Relaxed structures: CoAgAlSb

In CoAgAlSb, every Al atom was replaced by Ga or In. Each began in the structure of CoAgAlSb, and the atoms and the lattice relaxed within its symmetry.

CoAgInSb (Pmn21), held on the lattice of CoAgAlSb, relaxed in PBE:
{"group": "Pmn2_1", "cell": {"a": 3.88, "b": 6.822, "c": 5.202}, "sites": [["Ag", "2a", 0, 0.3122, 0.6435], ["Co", "2a", 0, 0.8117, 0.8452], ["In", "2a", 0, 0.4067, 0.1387], ["Sb", "2a", 0, 0.9329, 0.3726]]}
